Ti2MoVN4 (P3m1)

This crystal was derived from W2MoRuN4 (P3m1; itself made from MoN by substitution) by replacing W by Ti, then replacing Ru by V.

How was it computed?
r2SCAN: meta-GGA DFT, gave the structure
PBEsol: plane-wave DFT, relaxed for itself
PET-OMat-S: machine-learned potential, relaxed for itself

Computing times, on virtual CPUs of a shared Intel Xeon (Granite Rapids) server
Method | k-points | One run
r2SCAN | 15×15×4 | 2 min on 4 CPUs
PBEsol | 15×15×4 | 1.8 min on 4 CPUs
HSE06 | 9×9×2 | 73 s on 8 CPUs
PET-OMat-S | n/a | under 1 s on 1 CPU
One run is the wall time to compute the 8-atom cell from scratch, at fixed geometry with those k-points, plus any analysis of its bands, orbitals and charges, which differs between methods.

r2SCAN tends to overstate a metal's moments. The density of states is a broadened average over interpolated bands, and can be 20% or more from the value at the Fermi level itself. The spins were started parallel, and another order may lie lower.

What does the calculation predict?
Formation energy (eV/atom): r2SCAN gives −1.275, PBEsol gives −1.297, PET-OMat-S gives −1.176
Spin moment per atom (μB): r2SCAN gives 0.10, PBEsol gives 0.05
Volume per atom (Å³): r2SCAN gives 9.47, PBEsol gives 9.29, PET-OMat-S gives 9.56
Bulk modulus (GPa): PET-OMat-S gives 296
Density of states at E_F (states/eV per atom): r2SCAN gives 0.32, PBEsol gives 0.50

It has no band gap in r2SCAN, and the states at the Fermi level are mainly Ti d and Mo d.

What is known of its stability?
At 0 K, PET-OMat-S finds no imaginary vibration in a supercell of 32 atoms.

Where are the atoms?
data_Ti2MoVN4
_symmetry_space_group_name_H-M 'P3m1'
_symmetry_Int_Tables_number 156
_cell_length_a 2.843
_cell_length_b 2.843
_cell_length_c 10.826
_cell_angle_alpha 90
_cell_angle_beta 90
_cell_angle_gamma 120
loop_
_atom_site_label
_atom_site_fract_x
_atom_site_fract_y
_atom_site_fract_z
N1 0.3333 0.6667 0.3733
N2 0.6667 0.3333 0.6181
N3 0.6667 0.3333 0.8715
N4 0.3333 0.6667 0.1374
Mo1 0 0 0.0019
V1 0 0 0.2535
Ti1 0 0 0.746
Ti2 0 0 0.4983